Relaxed structures: NbNi3

In NbNi3, every Nb atom was replaced by Ti or V. Each began in the structure of NbNi3, and the atoms and the lattice relaxed within its symmetry.

VNi3 (P63/mmc), held on the lattice of NbNi3, relaxed in r2SCAN (VASP):
{"group": "P6_3/mmc", "cell": {"a": 5.092, "c": 4.29}, "sites": [["Ni", "6h", 0.1667, 0.3334, 0.25], ["V", "2d", "1/3", "2/3", 0.75]]}

VNi3 (P63/mmc), held on the lattice of NbNi3, relaxed in PBEsol (VASP):
{"group": "P6_3/mmc", "cell": {"a": 5.071, "c": 4.268}, "sites": [["Ni", "6h", 0.1669, 0.3339, 0.25], ["V", "2d", "1/3", "2/3", 0.75]]}
